Relaxed structures: BaCaIrGa

One point defect at a time was put into BaCaIrGa: Ca-on-Ba antisite; Ga-on-Ir antisite. The perfect cell has 28 atoms. Its lattice was held, and the atoms relaxed.

BaCaIrGa (R3m), relaxed in PBEsol:
{"group": "R3m", "cell": {"a": 4.313, "c": 23.324}, "sites": [["Ba", "3a", 0, 0, 0.9989], ["Ca", "3a", 0, 0, 0.8311], ["Ga", "3a", 0, 0, 0.572], ["Ir", "3a", 0, 0, 0.2401]]}

A neutral Ca-on-Ba antisite in BaCaIrGa (R3m), 28-atom cell, relaxed in r2SCAN:
{"group": "R3", "cell": {"a": 11.431, "c": 24.308}, "sites": [["Ba", "9b", 0.052, 0.8073, 0.6662], ["Ba", "9b", 0.1413, 0.4237, 0.9987], ["Ca", "3a", 0, 0, 0.8307], ["Ca", "3a", 0, 0, 0.9809], ["Ca", "9b", 0.0467, 0.8118, 0.4999], ["Ca", "9b", 0.1463, 0.4324, 0.832], ["Ga", "3a", 0, 0, 0.5757], ["Ga", "9b", 0.0486, 0.8099, 0.2397], ["Ga", "9b", 0.1432, 0.4296, 0.5712], ["Ir", "3a", 0, 0, 0.2412], ["Ir", "9b", 0.0474, 0.8095, 0.906], ["Ir", "9b", 0.1417, 0.4284, 0.2415]]}

A neutral Ca-on-Ba antisite in BaCaIrGa (R3m), 28-atom cell, relaxed in PBEsol:
{"group": "R3", "cell": {"a": 11.41, "c": 23.324}, "sites": [["Ba", "9b", 0.0507, 0.2427, 0.6673], ["Ba", "9b", 0.1405, 0.7184, 0], ["Ca", "3a", 0, 0, 0.0171], ["Ca", "3a", 0, 0, 0.1702], ["Ca", "9b", 0.0473, 0.2338, 0.8356], ["Ca", "9b", 0.145, 0.713, 0.1676], ["Ga", "3a", 0, 0, 0.4241], ["Ga", "9b", 0.0466, 0.2366, 0.0955], ["Ga", "9b", 0.1434, 0.7155, 0.4269], ["Ir", "3a", 0, 0, 0.7584], ["Ir", "9b", 0.0463, 0.2382, 0.425], ["Ir", "9b", 0.1423, 0.7138, 0.7608]]}

A neutral Ga-on-Ir antisite in BaCaIrGa (R3m), 28-atom cell, relaxed in r2SCAN:
{"group": "R3", "cell": {"a": 11.431, "c": 24.308}, "sites": [["Ba", "3a", 0, 0, 0.0018], ["Ba", "9b", 0.0411, 0.8033, 0.6655], ["Ba", "9b", 0.1381, 0.426, 0.9977], ["Ca", "3a", 0, 0, 0.8332], ["Ca", "9b", 0.0484, 0.8129, 0.4991], ["Ca", "9b", 0.1304, 0.4164, 0.8301], ["Ga", "3a", 0, 0, 0.2299], ["Ga", "3a", 0, 0, 0.5743], ["Ga", "9b", 0.0448, 0.8042, 0.2354], ["Ga", "9b", 0.1455, 0.4251, 0.5741], ["Ir", "9b", 0.0536, 0.8168, 0.9082], ["Ir", "9b", 0.1439, 0.428, 0.2415]]}

A neutral Ga-on-Ir antisite in BaCaIrGa (R3m), 28-atom cell, relaxed in PBEsol:
{"group": "R3", "cell": {"a": 11.41, "c": 23.324}, "sites": [["Ba", "3a", 0, 0, 0.9939], ["Ba", "9b", 0.0464, 0.2388, 0.6693], ["Ba", "9b", 0.1334, 0.7019, 0.0001], ["Ca", "3a", 0, 0, 0.1647], ["Ca", "9b", 0.0504, 0.2594, 0.8381], ["Ca", "9b", 0.1485, 0.7174, 0.168], ["Ga", "3a", 0, 0, 0.4251], ["Ga", "3a", 0, 0, 0.7815], ["Ga", "9b", 0.0555, 0.2398, 0.0896], ["Ga", "9b", 0.1407, 0.7136, 0.434], ["Ir", "9b", 0.0471, 0.2384, 0.4249], ["Ir", "9b", 0.1489, 0.7225, 0.7563]]}
